Relaxed structures: TaNbAl6

The amount of Ge in TaNbAl6 was varied, by putting it in place of one Al atom (next to 8 Al, 2 Nb and 2 Ta) in cells of 48, 24 and 16 atoms. In each cell the atoms and the lattice relaxed.

TaNbAl6 (C2/m), relaxed in LAK (VASP):
{"group": "C2/m", "cell": {"a": 9.418, "b": 3.857, "c": 7.712, "beta": 114.18}, "sites": [["Al", "4i", 0.0007, 0.5, 0.7506], ["Al", "4i", 0.2495, 0, 0.8739], ["Al", "4i", 0.2495, 0.5, 0.624], ["Nb", "2a", 0, 0, 0], ["Ta", "2c", 0, 0, 0.5]]}

Ge substituting for Al (next to 8 Al, 2 Nb and 2 Ta) in TaNbAl6 (C2/m), 2.78% Ge, relaxed in PBE (VASP):
48
Lattice="1.5487 5.7774 7.0368 1.5487 -5.7774 7.0368 9.4348 0 0.0267" pbc="T T T"
Al 6.679 0 0.9
Al 3.924 0 1.764
Al 1.143 0 2.623
Al 5.887 -1.926 2.658
Al 5.887 1.926 2.658
Ta 7.845 0 3.533
Ta 3.119 -1.898 3.55
Ta 3.119 1.898 3.55
Al 9.783 -1.932 4.403
Al 5.122 0 4.414
Al 9.783 1.932 4.403
Al 2.342 -3.852 5.286
Al 7.059 -1.928 5.3
Ge 2.341 0 5.281
Al 7.059 1.928 5.3
Al 2.342 3.852 5.286
Al 9.019 -3.851 6.172
Al 4.33 -1.932 6.178
Al 8.993 0 6.167
Al 4.33 1.932 6.178
Al 9.019 3.851 6.172
Nb 1.563 -1.897 7.011
Nb 1.563 1.897 7.011
Nb 6.268 -3.852 7.054
Nb 6.272 0 7.056
Nb 6.268 3.852 7.054
Al 3.513 -3.85 7.927
Al 8.232 -1.925 7.939
Al 3.541 0 7.945
Al 8.232 1.925 7.939
Al 3.513 3.85 7.927
Al 10.181 -3.846 8.803
Al 5.483 -1.931 8.813
Al 10.191 0 8.815
Al 5.483 1.931 8.813
Al 10.181 3.846 8.803
Al 2.721 -1.926 9.68
Al 7.44 0 9.698
Al 2.721 1.926 9.68
Ta 9.397 -1.925 10.572
Ta 4.684 0 10.565
Ta 9.397 1.925 10.572
Al 6.642 -1.927 11.445
Al 6.642 1.927 11.445
Al 11.36 0 11.454
Al 8.607 0 12.336
Al 5.851 0 13.2
Nb 12.531 0 14.098

Ge substituting for Al (next to 8 Al, 2 Nb and 2 Ta) in TaNbAl6 (C2/m), 5.56% Ge, relaxed in PBE (VASP):
24
Lattice="-4.7207 -5.7785 -0.0166 -4.7207 5.7785 -0.0166 3.1662 0 -7.0207" pbc="T T T"
Nb -6.272 0 -7.05
Al -4.306 -1.927 -6.161
Al -4.306 1.927 -6.161
Al 0.436 0 -6.132
Al -2.348 -3.84 -5.287
Al -2.348 0 -5.287
Al -2.348 3.84 -5.287
Al -0.383 -1.926 -4.394
Al -5.126 0 -4.426
Al -0.383 1.926 -4.394
Ta -3.154 -1.901 -3.504
Ta 1.579 0 -3.513
Ta -3.154 1.901 -3.504
Al -5.924 -1.935 -2.675
Al -5.924 1.935 -2.675
Al -1.148 0 -2.638
Al -3.927 -3.851 -1.766
Ge -3.93 0 -1.773
Al -3.927 3.851 -1.766
Al -1.938 -1.934 -0.876
Al -6.712 0 -0.912
Al -1.938 1.934 -0.876
Nb -4.704 -1.9 -0.04
Nb -4.704 1.9 -0.04

Ge substituting for Al (next to 8 Al, 2 Nb and 2 Ta) in TaNbAl6 (C2/m), 8.33% Ge, relaxed in PBE (VASP):
16
Lattice="-4.7271 1.9271 -0.0197 4.7259 5.7784 0.0195 -1.5608 -1.926 -7.036" pbc="T T T"
Al -4.315 1.928 -6.164
Al 0.436 3.851 -6.124
Al -2.347 0.003 -5.295
Al -2.363 3.85 -5.277
Al -0.387 1.927 -4.391
Al -0.414 5.78 -4.414
Ta -3.159 1.899 -3.509
Ta 1.561 3.882 -3.484
Al -1.175 0.006 -2.652
Al -1.212 3.847 -2.659
Ge 0.794 5.779 -1.753
Al 0.793 1.926 -1.748
Al -1.937 1.932 -0.876
Al 2.755 3.846 -0.863
Nb 0.014 3.883 -0.019
Nb 0.02 7.673 -0.024

Ge substituting for Al (next to 8 Al, 2 Nb and 2 Ta) in TaNbAl6 (C2/m), 8.33% Ge, relaxed in LAK (VASP):
16
Lattice="-4.722 1.9291 -0.016 4.7205 5.7838 0.0154 -1.5534 -1.9273 -7.0376" pbc="T T T"
Al -4.306 1.93 -6.159
Al 0.439 3.855 -6.122
Al -2.344 0.004 -5.292
Al -2.36 3.855 -5.276
Al -0.38 1.929 -4.389
Al -0.408 5.786 -4.414
Ta -3.151 1.902 -3.51
Ta 1.565 3.886 -3.49
Al -1.171 0.008 -2.657
Al -1.209 3.848 -2.664
Al 0.798 1.928 -1.752
Ge 0.8 5.785 -1.76
Al -1.936 1.937 -0.877
Al 2.75 3.848 -0.868
Nb 0.011 3.884 -0.017
Nb 0.015 7.683 -0.021
